Relaxed structures: HfZr3N2

Films of HfZr3N2 with (010) faces were cut to different thicknesses. Each has the bulk's composition, and bare surfaces. Indices refer to the conventional cell of the ordered crystal (Amm2). On the tetragonal axes of the simpler crystal in which Zr and Hf aren't told apart, (010) is of the type {110}. The in-plane lattice was held at the bulk's, and all atoms relaxed.

The (010) surface of HfZr3N2 (Amm2), 3.8 Å film, relaxed in r2SCAN:
6
Lattice="7.5896 0 0 0 3.2909 0 0 0 16.0976" pbc="T T F"
Zr 3.777 1.645 6.625
Hf 1.501 0 8.049
N 3.785 0 8.049
Zr 6.094 0 8.049
N 0.04 1.645 8.049
Zr 3.777 1.645 9.472

The (010) surface of HfZr3N2 (Amm2), 3.8 Å film, relaxed in PBEsol:
6
Lattice="7.5366 0 0 0 3.2625 0 0 0 16.0976" pbc="T T F"
Zr 3.755 1.631 6.634
Hf 1.489 0 8.049
N 3.759 0 8.049
Zr 6.051 0 8.049
N 0.033 1.631 8.049
Zr 3.755 1.631 9.463

The (010) surface of HfZr3N2 (Amm2), 7.6 Å film, relaxed in r2SCAN:
12
Lattice="7.5896 0 0 0 3.2909 0 0 0 19.8964" pbc="T T F"
Zr 3.777 1.645 6.656
Hf 1.52 0 8.005
Zr 6.066 0 7.986
N 0.041 1.645 7.961
N 3.777 0 8.088
Zr 3.794 1.645 9.611
Zr 7.588 1.645 10.286
N 7.572 0 11.809
Zr 2.272 0 11.91
Hf 5.315 0 11.891
N 3.835 1.645 11.936
Zr 7.572 1.645 13.241

The (010) surface of HfZr3N2 (Amm2), 7.6 Å film, relaxed in PBEsol:
12
Lattice="7.5366 0 0 0 3.2625 0 0 0 19.8964" pbc="T T F"
Zr 3.754 1.631 6.673
Hf 1.511 0 8.034
Zr 6.024 0 8.014
N 0.033 1.631 7.974
N 3.753 0 8.101
Zr 3.766 1.631 9.612
Zr 7.534 1.631 10.285
N 7.521 0 11.795
Zr 2.256 0 11.883
Hf 5.28 0 11.862
N 3.801 1.631 11.922
Zr 7.522 1.631 13.223

The (010) surface of HfZr3N2 (Amm2), 11.4 Å film, relaxed in r2SCAN:
18
Lattice="7.5896 0 0 0 3.2909 0 0 0 23.6953" pbc="T T F"
Zr 3.774 1.645 6.624
Hf 1.517 0 8.021
N 3.781 0 8.044
Zr 6.073 0 7.982
N 0.043 1.645 7.964
Zr 3.805 1.645 9.584
Zr 7.577 1.645 10.301
Zr 2.238 0 11.848
Hf 5.339 0 11.848
N 7.561 0 11.848
N 3.824 1.645 11.848
Zr 7.577 1.645 13.394
Zr 3.805 1.645 14.112
Hf 1.517 0 15.674
N 3.781 0 15.651
Zr 6.073 0 15.713
N 0.043 1.645 15.731
Zr 3.774 1.645 17.071

The (010) surface of HfZr3N2 (Amm2), 11.4 Å film, relaxed in PBEsol:
18
Lattice="7.5366 0 0 0 3.2625 0 0 0 23.6953" pbc="T T F"
Zr 3.749 1.631 6.658
Zr 6.03 0 8.025
N 0.036 1.631 7.989
Hf 1.509 0 8.064
N 3.757 0 8.08
Zr 3.778 1.631 9.601
Zr 7.524 1.631 10.31
Zr 2.222 0 11.848
Hf 5.304 0 11.848
N 7.512 0 11.848
N 3.791 1.631 11.848
Zr 7.524 1.631 13.385
Zr 3.778 1.631 14.094
Hf 1.509 0 15.631
N 3.757 0 15.615
Zr 6.03 0 15.671
N 0.036 1.631 15.706
Zr 3.749 1.631 17.038

The (010) surface of HfZr3N2 (Amm2), 15.2 Å film, relaxed in r2SCAN:
24
Lattice="7.5896 0 0 0 3.2909 0 0 0 27.4941" pbc="T T F"
Zr 3.776 1.645 6.61
N 0.05 1.645 7.944
Hf 1.522 0 8.011
N 3.789 0 8.032
Zr 6.079 0 7.956
Zr 3.814 1.645 9.577
Zr 7.567 1.645 10.28
Zr 2.238 0 11.833
N 7.558 0 11.823
N 3.821 1.645 11.838
Hf 5.331 0 11.854
Zr 7.582 1.645 13.381
Zr 3.787 1.645 14.113
Hf 1.536 0 15.64
N 3.763 0 15.672
Zr 6.033 0 15.661
N 0.026 1.645 15.656
Zr 3.772 1.645 17.214
Zr 0.02 1.645 17.917
Zr 2.284 0 19.538
Hf 5.317 0 19.483
N 7.583 0 19.462
N 3.845 1.645 19.55
Zr 7.571 1.645 20.884

The (010) surface of HfZr3N2 (Amm2), 15.2 Å film, relaxed in PBEsol:
24
Lattice="7.5366 0 0 0 3.2625 0 0 0 27.4941" pbc="T T F"
Zr 3.752 1.631 6.66
Zr 6.036 0 8.008
N 0.046 1.631 7.983
Hf 1.518 0 8.074
N 3.768 0 8.085
Zr 3.794 1.631 9.612
Zr 7.508 1.631 10.304
Zr 2.219 0 11.848
N 7.507 0 11.838
Hf 5.296 0 11.875
N 3.785 1.631 11.853
Zr 7.528 1.631 13.386
Zr 3.759 1.631 14.108
Hf 1.528 0 15.619
Zr 5.987 0 15.646
N 0.017 1.631 15.641
N 3.739 0 15.656
Zr 3.74 1.631 17.19
Zr 0.025 1.631 17.882
N -0.001 0 19.409
Hf 5.286 0 19.42
Zr 2.268 0 19.486
N 3.814 1.631 19.511
Zr 7.52 1.631 20.834
